Relaxed structures: Y19ZrIn12

A second Zr atom was put on Y sites at different distances from the first, in Zr-doped Y5In3. All runs used one cell of 32 atoms, in which the atoms and the lattice relaxed.

Y19ZrIn12 (C2), relaxed in r2SCAN:
{"group": "C2", "cell": {"a": 13.628, "b": 12.228, "c": 12.007, "beta": 116.21}, "sites": [["In", "2a", 0, 0.0003, 0], ["In", "2b", 0, 0.9999, 0.5], ["In", "4c", 0.0003, 0, 0.7506], ["In", "4c", 0.1597, 0.3402, 0.9602], ["In", "4c", 0.1598, 0.6598, 0.1973], ["In", "4c", 0.1605, 0.6607, 0.7067], ["In", "4c", 0.1607, 0.3394, 0.4556], ["Y", "2b", 0, 0.5007, 0.5], ["Y", "4c", 0.0019, 0.5009, 0.2428], ["Y", "4c", 0.0824, 0.2193, 0.1654], ["Y", "4c", 0.0825, 0.7812, 0.9174], ["Y", "4c", 0.0833, 0.7827, 0.4166], ["Y", "4c", 0.0835, 0.217, 0.667], ["Y", "4c", 0.2172, 0.9165, 0.2327], ["Y", "4c", 0.2173, 0.0832, 0.4829], ["Y", "4c", 0.2189, 0.9177, 0.7357], ["Y", "4c", 0.219, 0.0827, 0.9841], ["Zr", "2a", 0, 0.4963, 0]]}

Y19ZrIn12 (C2), relaxed in PBEsol:
{"group": "C2", "cell": {"a": 13.456, "b": 12.095, "c": 11.769, "beta": 116.0}, "sites": [["In", "2a", 0, 0.0002, 0], ["In", "2b", 0, 0, 0.5], ["In", "4c", 0.0005, 0, 0.7505], ["In", "4c", 0.1601, 0.6602, 0.1985], ["In", "4c", 0.1604, 0.3396, 0.9607], ["In", "4c", 0.161, 0.3389, 0.4554], ["In", "4c", 0.1613, 0.6613, 0.7067], ["Y", "2b", 0, 0.5007, 0.5], ["Y", "4c", 0.0004, 0.5005, 0.2421], ["Y", "4c", 0.082, 0.2205, 0.1654], ["Y", "4c", 0.0823, 0.7797, 0.917], ["Y", "4c", 0.0833, 0.7814, 0.4166], ["Y", "4c", 0.0836, 0.2186, 0.6669], ["Y", "4c", 0.2185, 0.9164, 0.2336], ["Y", "4c", 0.2186, 0.0831, 0.4837], ["Y", "4c", 0.2204, 0.0825, 0.9848], ["Y", "4c", 0.2205, 0.9181, 0.7362], ["Zr", "2a", 0, 0.4978, 0]]}

Y9ZrIn6 (P-1), close pair, relaxed in r2SCAN:
{"group": "P-1", "cell": {"a": 9.129, "b": 9.148, "c": 11.882, "alpha": 71.05, "beta": 71.02, "gamma": 83.94}, "sites": [["In", "2i", 0.0002, 0.9996, 0.3746], ["In", "2i", 0.0002, 0.9997, 0.1246], ["In", "2i", 0.1798, 0.4994, 0.3224], ["In", "2i", 0.1829, 0.5006, 0.8361], ["In", "2i", 0.4999, 0.8181, 0.4199], ["In", "2i", 0.5, 0.8205, 0.9204], ["Y", "2i", 0.1343, 0.3016, 0.6425], ["Y", "2i", 0.1344, 0.6991, 0.5429], ["Y", "2i", 0.1369, 0.6968, 0.0406], ["Y", "2i", 0.137, 0.3026, 0.1395], ["Y", "2i", 0.3009, 0.8635, 0.2077], ["Y", "2i", 0.3009, 0.1344, 0.3901], ["Y", "2i", 0.3018, 0.8656, 0.7099], ["Y", "2i", 0.3019, 0.1366, 0.8918], ["Y", "2i", 0.4983, 0.499, 0.3649], ["Zr", "2i", 0.4997, 0.4992, 0.1084]]}

Y9ZrIn6 (P-1), close pair, relaxed in PBEsol:
{"group": "P-1", "cell": {"a": 9.022, "b": 9.035, "c": 11.653, "alpha": 71.19, "beta": 71.12, "gamma": 84.02}, "sites": [["In", "2i", 0.0004, 0.9999, 0.3747], ["In", "2i", 0.0004, 0.0001, 0.1246], ["In", "2i", 0.1797, 0.4998, 0.3232], ["In", "2i", 0.1808, 0.5002, 0.8362], ["In", "2i", 0.4999, 0.8202, 0.4195], ["In", "2i", 0.5, 0.82, 0.9204], ["Y", "2i", 0.1353, 0.6973, 0.5426], ["Y", "2i", 0.1354, 0.3029, 0.6419], ["Y", "2i", 0.1394, 0.3039, 0.1387], ["Y", "2i", 0.1394, 0.696, 0.0406], ["Y", "2i", 0.3024, 0.1369, 0.3893], ["Y", "2i", 0.3029, 0.8624, 0.2076], ["Y", "2i", 0.303, 0.8632, 0.7097], ["Y", "2i", 0.3036, 0.1375, 0.8907], ["Y", "2i", 0.4993, 0.4992, 0.3658], ["Zr", "2i", 0.4996, 0.5006, 0.8885]]}

Y9ZrIn6 (P1), middle pair, relaxed in r2SCAN:
32
Lattice="-6.0896 6.087 3.0192 6.079 6.0928 2.9857 0.0329 -0.0155 -11.9779" pbc="T T T"
Y 1.023 2.664 -8.988
Y 3.455 5.083 -8.965
In -1.969 4.185 -8.93
In 0.031 0.001 -7.495
In -6.009 6.099 -7.48
Zr -0.111 6.087 -7.504
In 1.957 4.154 -6.092
In -1.953 8.02 -6.082
Y -0.975 2.672 -5.991
Y -3.37 5.11 -6.003
Y 3.45 7.099 -6.025
Y 1.022 9.51 -5.986
Y 0.017 6.052 -4.567
In -1.935 4.113 -2.968
Y 3.457 5.08 -3.031
Y -3.426 7.1 -2.958
In 1.968 8.056 -3.018
Y -1.01 9.526 -3.007
Y 1.048 2.626 -2.944
Y 0.038 6.083 -1.483
Y -1.028 2.645 -0.01
In 1.952 4.035 0.025
Y 3.446 7.071 -0.005
Y 1.035 9.523 0.014
Y -3.423 5.1 0.074
In -1.954 8.031 0.054
In -6.049 6.084 1.546
In 0.006 12.166 1.522
Y 0.02 6.122 1.597
Y -1.035 9.453 3.009
Zr -3.426 7.036 3.059
In 1.935 8.038 3.098

Y9ZrIn6 (P1), middle pair, relaxed in PBEsol:
32
Lattice="-6.0257 6.0216 2.9526 6.0156 6.0245 2.9265 0.0259 -0.0091 -11.7397" pbc="T T T"
Y 1.002 2.658 -8.813
Y 3.399 5.038 -8.787
In -1.958 4.136 -8.747
In 0.024 0.006 -7.345
In -5.95 6.04 -7.336
Zr -0.074 6.037 -7.349
In 1.938 4.105 -5.957
In -1.949 7.949 -5.969
Y -0.966 2.661 -5.867
Y -3.331 5.061 -5.889
Y 3.393 7.027 -5.896
Y 1.003 9.393 -5.872
Y 0.01 6.015 -4.485
Y 3.397 5.024 -2.97
In 1.951 7.977 -2.951
Y 1.03 2.613 -2.89
In -1.926 4.068 -2.924
Y -3.377 7.026 -2.91
Y -1.006 9.409 -2.947
Y 0.027 6.016 -1.457
Y -1.016 2.634 -0.013
In 1.936 3.985 0.018
Y 3.394 6.989 -0.003
Y 1.018 9.405 0.006
Y -3.371 5.045 0.057
In -1.945 7.946 0.059
In -5.98 6.019 1.505
In 0.002 12.032 1.483
Y 0.013 6.028 1.564
Y -1.023 9.337 2.94
Zr -3.373 6.952 2.983
In 1.922 7.957 3.017

Y9ZrIn6 (P1), far pair, relaxed in r2SCAN:
32
Lattice="-6.0973 6.0917 2.9985 6.0852 6.0839 2.9896 0.0087 -0.0083 -11.9593" pbc="T T T"
In 0.014 0.009 -10.472
Y 1.029 2.659 -8.965
Y 3.43 5.103 -8.971
In -1.948 4.14 -8.935
Zr -0.021 6.087 -7.468
In 1.949 4.124 -6.057
Y -1.001 2.666 -5.997
Y -3.41 5.086 -5.976
Y 3.426 7.071 -5.979
In -1.941 8.042 -6.044
Y 1.031 9.518 -5.997
Y 0 6.072 -4.576
In -6.085 6.082 -4.477
Y 1.013 2.633 -2.976
Y 3.45 5.046 -2.982
In 1.956 8.029 -2.994
Y -1.018 9.515 -3.012
In -1.982 4.137 -2.94
Y -3.428 7.073 -2.943
In -6.058 6.067 -1.467
Y -0.025 6.077 -1.476
Y -1.053 2.715 0.006
In 1.962 4.125 0.011
Zr -3.5 5.097 0.011
Y 3.439 7.091 -0.019
In -2.01 7.98 0.015
Y 1.005 9.516 0.02
In -6.061 6.084 1.493
Y -0.005 6.09 1.585
Y -3.403 7.055 2.974
Y -1.009 9.503 3.023
In 1.93 8.11 3.066

Y9ZrIn6 (P1), far pair, relaxed in PBEsol:
32
Lattice="-6.0311 6.0235 2.938 6.0215 6.0174 2.9311 0.0069 -0.005 -11.728" pbc="T T T"
In 0.01 0.014 -10.269
Y 1.014 2.65 -8.792
In -1.935 4.09 -8.766
Y 3.376 5.057 -8.798
Zr -0.008 6.025 -7.328
Y -0.988 2.656 -5.879
In 1.934 4.076 -5.932
Y -3.362 5.035 -5.861
Y 3.369 6.996 -5.859
In -1.929 7.963 -5.928
Y 1.017 9.4 -5.887
Y -0.003 6.015 -4.489
In -6.02 6.019 -4.392
Y -1.002 9.397 -2.958
Y 0.993 2.624 -2.918
In -1.971 4.089 -2.884
Y 3.402 4.988 -2.928
Y -3.373 6.996 -2.888
In 1.943 7.951 -2.937
Y -0.02 6.01 -1.451
In -5.987 5.998 -1.444
Y -1.043 2.698 0.008
In 1.948 4.069 0.009
Zr -3.443 5.041 0.003
Y 3.392 7.011 -0.021
In -1.994 7.893 0.016
Y 0.987 9.392 0.019
In -5.993 6.014 1.462
Y -0.002 6.017 1.556
Y -3.35 6.971 2.913
In 1.917 8.025 2.997
Y -0.995 9.381 2.961

Y5In3 (C2), relaxed in r2SCAN:
{"group": "C2", "cell": {"a": 13.655, "b": 12.237, "c": 12.139, "beta": 116.35}, "sites": [["In", "2a", 0, 0, 0], ["In", "2b", 0, 0, 0.5], ["In", "4c", 0, 0, 0.25], ["In", "4c", 0.1609, 0.6609, 0.7055], ["In", "4c", 0.1609, 0.3391, 0.9555], ["In", "4c", 0.1609, 0.6609, 0.2055], ["In", "4c", 0.1609, 0.3391, 0.4555], ["Y", "2a", 0, 0.5, 0], ["Y", "2b", 0, 0.4998, 0.5], ["Y", "4c", 0.0001, 0.5, 0.25], ["Y", "4c", 0.0827, 0.2176, 0.6663], ["Y", "4c", 0.0827, 0.7824, 0.4163], ["Y", "4c", 0.0828, 0.7824, 0.9163], ["Y", "4c", 0.0828, 0.2175, 0.1663], ["Y", "4c", 0.2176, 0.0827, 0.9836], ["Y", "4c", 0.2176, 0.9173, 0.7336], ["Y", "4c", 0.2176, 0.0827, 0.4837], ["Y", "4c", 0.2176, 0.9173, 0.2336]]}

Y5In3 (C2), relaxed in PBEsol:
{"group": "C2", "cell": {"a": 13.488, "b": 12.106, "c": 11.892, "beta": 116.16}, "sites": [["In", "2a", 0, 0.0001, 0], ["In", "2b", 0, 0, 0.5], ["In", "4c", 0.0001, 0, 0.2501], ["In", "4c", 0.1614, 0.3387, 0.9557], ["In", "4c", 0.1614, 0.6614, 0.706], ["In", "4c", 0.1616, 0.6616, 0.2057], ["In", "4c", 0.1616, 0.3384, 0.456], ["Y", "2a", 0, 0.5001, 0], ["Y", "2b", 0, 0.4999, 0.5], ["Y", "4c", 0.0007, 0.5, 0.2503], ["Y", "4c", 0.0825, 0.7811, 0.4163], ["Y", "4c", 0.0825, 0.2188, 0.6663], ["Y", "4c", 0.0826, 0.2187, 0.1664], ["Y", "4c", 0.0827, 0.7814, 0.9164], ["Y", "4c", 0.2186, 0.0827, 0.9842], ["Y", "4c", 0.2187, 0.9174, 0.7343], ["Y", "4c", 0.2187, 0.9175, 0.2343], ["Y", "4c", 0.2188, 0.0825, 0.4844]]}
